Computed properties of Co4SiGe3 (Pm)

Co4SiGe3 was built from Ni4SiGe3 (Pm; itself made from NiGe by substitution) by replacing Ni by Co.

VASP relaxed the cell in r2SCAN, with PBE PAW potentials (Si, Co, Ge_d), a 500 eV cutoff, Gaussian smearing of 0.1 eV. That geometry also served for WC (GPAW). A copy was also relaxed with PBEsol (VASP) and the machine-learned potential PET-OMat-S.

Computing times, on virtual CPUs of a shared Intel Xeon server
Method | k-points | One run
r2SCAN (VASP) | 7×10×6 | not given
PBEsol (VASP) | 7×10×6 | not given
WC (GPAW) | 7×10×6 | 5.5 min on 2 CPUs
rSCAN (VASP) | 7×10×6 | not given
PET-OMat-S | n/a | under 1 s on 1 CPU
One run is the wall time to compute the 8-atom cell from scratch, at fixed geometry with those k-points, plus any analysis of its bands, orbitals and charges, which differs between methods.

The properties listed below are for a state with no moment on Co. The density of states is a broadened average over interpolated bands, and can be 20% or more from the value at the Fermi level itself.

data_Co4SiGe3
_symmetry_space_group_name_H-M 'Pm'
_symmetry_Int_Tables_number 6
_cell_length_a 5.34
_cell_length_b 3.066
_cell_length_c 6.077
_cell_angle_alpha 90
_cell_angle_beta 90.14
_cell_angle_gamma 90
loop_
_atom_site_label
_atom_site_fract_x
_atom_site_fract_y
_atom_site_fract_z
Si1 0.6926 0 0.0644
Co1 0.5056 0 0.7047
Co2 0.5022 0.5 0.2921
Co3 0.9985 0 0.8055
Co4 0.9899 0.5 0.1967
Ge1 0.3084 0.5 0.9375
Ge2 0.1968 0 0.4346
Ge3 0.8061 0.5 0.5646

Method | Formation energy (eV/atom) | Volume per atom (Å³) | Bulk modulus (GPa) | Density of states at E_F (states/eV per atom)
r2SCAN | −0.155 | 12.44 | n/a | 0.70
PBEsol | −0.359 | 12.33 | n/a | 0.77
PET-OMat-S | −0.272 | 12.90 | 157 | n/a
WC | n/a | n/a | n/a | 0.76

It has no band gap in r2SCAN, and the states at the Fermi level are mainly Co d.

At 0 K, PET-OMat-S finds no imaginary vibration in a supercell of 32 atoms.